Orthorhombic Sr5SSe4 from first principles

Sr5SSe4 was built from Ba5SSe4 (Immm) by replacing Ba by Sr.

HSE06: hybrid DFT (VASP), gave the structure
r2SCAN: meta-GGA DFT (VASP), relaxed for itself
SevenNet-0: machine-learned potential, relaxed for itself
GLLB-SC: DFT with a model potential (GPAW), at the HSE06 geometry

Computing times, on virtual CPUs of a shared Intel Xeon server
Method | k-points | One run
HSE06 (VASP) | 3×3×3 | not given
r2SCAN (VASP) | 6×6×6 | not given
GLLB-SC (GPAW) | 6×6×6 | 37 min on 2 CPUs
MGGAC (VASP) | 6×6×6 | not given
N12-SX (VASP) | 3×3×3 | not given
SevenNet-0 | n/a | under 1 s on 1 CPU
One run is the wall time to compute the 10-atom cell from scratch, at fixed geometry with those k-points, plus any analysis of its bands, orbitals and charges, which differs between methods. Semilocal runs correct the energies, forces and stresses of HSE06 (VASP) for a coarse k-mesh, and a single run's time leaves them out.

The formation energy's elemental references include the S8 molecule. The HSE06 k-mesh is coarse, which can put its gap about 0.1 eV off.

The crystal is orthorhombic (Immm). Its primitive cell in POSCAR format:
Sr5SSe4
1.0
-4.3995 0 0
0 6.2306 0
2.1997 -3.1153 -11.0101
S Se Sr
1 4 5
Direct
0 0.5 0
0.4005 0.9005 0.801
0.5995 0.0995 0.199
0.1984 0.6984 0.3968
0.8016 0.3016 0.6032
0 0 0
0.7993 0.7993 0.5986
0.2007 0.2007 0.4014
0.5962 0.5962 0.1924
0.4038 0.4038 0.8076

Property | Method and value
Band gap (eV) | HSE06 gives 3.14, r2SCAN gives 2.67, GLLB-SC gives 4.49
Formation energy (eV/atom) | HSE06 gives −2.269, r2SCAN gives −2.390, SevenNet-0 gives −2.084
Volume per atom (Å³) | HSE06 gives 30.18, r2SCAN gives 30.28, SevenNet-0 gives 30.61
Bulk modulus (GPa) | SevenNet-0 gives 42
Harmonic-mean hole mass (m_e) | r2SCAN gives 0.49

In HSE06 the gap is indirect; the valence edge is mainly Se p.

At 0 K, SevenNet-0 finds no imaginary vibration in a supercell of 80 atoms.